Crystal record: Cd3ZnS3Se (R3m)

The starting structure is that of Cd3ZnS4 (P-43m), with 1/4 of the S replaced by Se in one ordered arrangement.

Method
We optimised the atoms and lattice with plane-wave PBEsol in our DFT code, keeping the symmetry. We then ran the hybrid HSE06 (our DFT code) on the result. For comparison we relaxed it with the machine-learned potential PET-OMat-S+D3(BJ).

Computing times, on virtual CPUs of a shared Intel Xeon (Granite Rapids) server
Method | k-points | One run
PBEsol (our DFT code) | 4×4×4 | 27 s on 1 CPU
revTPSS (VASP) | 4×4×4 | not given
HSE06 (our DFT code) | 3×3×3 | 2.9 min on 1 CPU
PET-OMat-S+D3(BJ) | n/a | under 1 s on 1 CPU
One run is the wall time to compute the 8-atom cell from scratch, at fixed geometry with those k-points, plus any analysis of its bands, orbitals and charges, which differs between methods.

The formation energy's elemental references include the S8 molecule.

Structure
The crystal is trigonal (R3m). Its primitive cell in POSCAR format:
Cd3ZnS3Se
1.0
0 -3.3446 4.7013
-4.0715 -3.3446 -2.3507
4.0715 -3.3446 -2.3507
S Zn Se Cd
3 1 1 3
Direct
0.763 0.2375 0.2375
0.2375 0.2375 0.763
0.2375 0.763 0.2375
0.0076 0.0076 0.0076
0.7637 0.7637 0.7637
0.4934 0.004 0.4934
0.4934 0.4934 0.004
0.004 0.4934 0.4934

Properties
Property | Method and value
Band gap (eV) | PBEsol gives 1.01, HSE06 gives 2.17
Formation energy (eV/atom) | PBEsol gives −0.652, PET-OMat-S+D3(BJ) gives −0.679
Volume per atom (Å³) | PBEsol gives 24.01, PET-OMat-S+D3(BJ) gives 24.46
Bulk modulus (GPa) | PBEsol gives 62, PET-OMat-S+D3(BJ) gives 60
Harmonic-mean electron mass (m_e) | PBEsol gives 0.108
Harmonic-mean hole mass (m_e) | PBEsol gives 0.27

In PBEsol the gap is direct; the valence edge is mainly S p and Se p; the conduction edge is mainly Cd s and S s.

Stability
At 0 K, PBEsol finds no imaginary vibration at the zone centre.